Trigonal Ga5P4As from first principles

Ga5P4As was derived from In5P4As (R-3m; itself made from InP by substitution) by replacing In by Ga.

We optimised the atoms and lattice with plane-wave r2SCAN in our DFT code, keeping the symmetry. We then ran the hybrid HSE06 (our DFT code) on the result. For comparison we relaxed it with the machine-learned potential MACE-MPA-0.

Computing times, on virtual CPUs of a shared AMD EPYC server
Method | k-points | One run
r2SCAN (our DFT code) | 11×11×11 | 2.6 min on 1 CPU
r2SCAN (VASP) | 11×11×11 | not given
TM (VASP) | 11×11×11 | not given
r2SCAN+SOC (our DFT code) | 11×11×11 | 2.2 min on 4 CPUs
HSE06 (our DFT code) | 10×10×10 | 73 s on 16 CPUs
MACE-MPA-0 | n/a | under 1 s on 1 CPU
One run is the wall time to compute the 10-atom cell from scratch, at fixed geometry with those k-points, plus any analysis of its bands, orbitals and charges, which differs between methods.

A machine-learned potential finds that this structure, once disturbed, distorts and gains at least 121 meV per atom. The formation energy's elemental references include orthorhombic P. HSE06 tends to make a metal's bands too wide and its moments too large, so a GGA is often nearer to measurement. The density of states is a broadened average over interpolated bands, and can be 20% or more from the value at the Fermi level itself.

The crystal is trigonal (R-3m). Its primitive cell in extended XYZ format, in Å:
10
Lattice="-3.6405 0 0 1.8203 -3.1528 0 1.8203 1.0509 15.008" pbc="T T T"
P 0 0 8.984
P 0 -2.102 6.024
P -1.82 -1.051 3.047
P 1.82 -1.051 11.961
As 0 0 0
Ga 0 -2.102 10.398
Ga 1.82 -1.051 7.504
Ga 0 0 4.61
Ga 0 -2.102 1.701
Ga 0 0 13.307

Formation energy (eV/atom): r2SCAN gives −0.037, MACE-MPA-0 gives −0.078
Volume per atom (Å³): r2SCAN gives 17.23, MACE-MPA-0 gives 17.25
Bulk modulus (GPa): MACE-MPA-0 gives 86
Density of states at E_F (states/eV per atom): r2SCAN gives 0.46, HSE06 gives 0.38

It has no band gap in r2SCAN. It has none in HSE06 either. The tight-binding model GFN1-xTB disagrees on the volume per atom, giving 18.77 Å³.

At 0 K, MACE-MPA-0 finds no imaginary vibration in a supercell of 40 atoms.